Relaxed structures: PuSb

In PuSb, every Sb atom was replaced by As, Sn or Bi. Each began in the structure of PuSb, and the atoms and the lattice relaxed within its symmetry.

PuSb (Fm-3m), spin-polarized, relaxed in MS1 (VASP):
{"group": "Fm-3m", "cell": {"a": 6.175}, "sites": [["Pu", "4a", 0, 0, 0], ["Sb", "4b", 0, 0, 0.5]]}

PuSb (Fm-3m), spin-polarized, relaxed in HSE06 (our DFT code):
{"group": "Fm-3m", "cell": {"a": 6.338}, "sites": [["Pu", "4a", 0, 0, 0], ["Sb", "4b", 0, 0, 0.5]]}

PuAs (Fm-3m), spin-polarized, relaxed in LDA (our DFT code):
{"group": "Fm-3m", "cell": {"a": 5.703}, "sites": [["As", "4b", 0, 0, 0.5], ["Pu", "4a", 0, 0, 0]]}

PuAs (Fm-3m), spin-polarized, relaxed in r2SCAN (our DFT code):
{"group": "Fm-3m", "cell": {"a": 5.905}, "sites": [["As", "4b", 0, 0, 0.5], ["Pu", "4a", 0, 0, 0]]}

PuAs (Fm-3m), spin-polarized, relaxed in MS1 (VASP):
{"group": "Fm-3m", "cell": {"a": 5.777}, "sites": [["As", "4b", 0, 0, 0.5], ["Pu", "4a", 0, 0, 0]]}

PuAs (Fm-3m), spin-polarized, relaxed in HSE06 (our DFT code):
{"group": "Fm-3m", "cell": {"a": 5.906}, "sites": [["As", "4b", 0, 0, 0.5], ["Pu", "4a", 0, 0, 0]]}

PuSn (Fm-3m), spin-polarized, not the ground state, unstable to distortion according to a learned potential, relaxed in LDA (our DFT code):
{"group": "Fm-3m", "cell": {"a": 6.123}, "sites": [["Pu", "4a", 0, 0, 0], ["Sn", "4b", 0, 0, 0.5]]}

PuSn (Fm-3m), spin-polarized, not the ground state, unstable to distortion according to a learned potential, relaxed in r2SCAN (our DFT code):
{"group": "Fm-3m", "cell": {"a": 6.367}, "sites": [["Pu", "4a", 0, 0, 0], ["Sn", "4b", 0, 0, 0.5]]}

PuSn (Fm-3m), spin-polarized, not the ground state, unstable to distortion according to a learned potential, relaxed in MS1 (VASP):
{"group": "Fm-3m", "cell": {"a": 6.196}, "sites": [["Pu", "4a", 0, 0, 0], ["Sn", "4b", 0, 0, 0.5]]}

PuSn (Fm-3m), spin-polarized, not the ground state, unstable to distortion according to a learned potential, relaxed in HSE06 (our DFT code):
{"group": "Fm-3m", "cell": {"a": 6.41}, "sites": [["Pu", "4a", 0, 0, 0], ["Sn", "4b", 0, 0, 0.5]]}

PuBi (Fm-3m), spin-polarized, relaxed in PBEsol (VASP):
{"group": "Fm-3m", "cell": {"a": 6.281}, "sites": [["Bi", "4b", 0, 0, 0.5], ["Pu", "4a", 0, 0, 0]]}

PuBi (Fm-3m), spin-polarized, relaxed in LDA (our DFT code):
{"group": "Fm-3m", "cell": {"a": 6.233}, "sites": [["Bi", "4b", 0, 0, 0.5], ["Pu", "4a", 0, 0, 0]]}

PuBi (Fm-3m), spin-polarized, relaxed in r2SCAN (our DFT code):
{"group": "Fm-3m", "cell": {"a": 6.471}, "sites": [["Bi", "4b", 0, 0, 0.5], ["Pu", "4a", 0, 0, 0]]}

PuBi (Fm-3m), spin-polarized, relaxed in MS1 (VASP):
{"group": "Fm-3m", "cell": {"a": 6.319}, "sites": [["Bi", "4b", 0, 0, 0.5], ["Pu", "4a", 0, 0, 0]]}

PuBi (Fm-3m), spin-polarized, relaxed in HSE06 (our DFT code):
{"group": "Fm-3m", "cell": {"a": 6.486}, "sites": [["Bi", "4b", 0, 0, 0.5], ["Pu", "4a", 0, 0, 0]]}
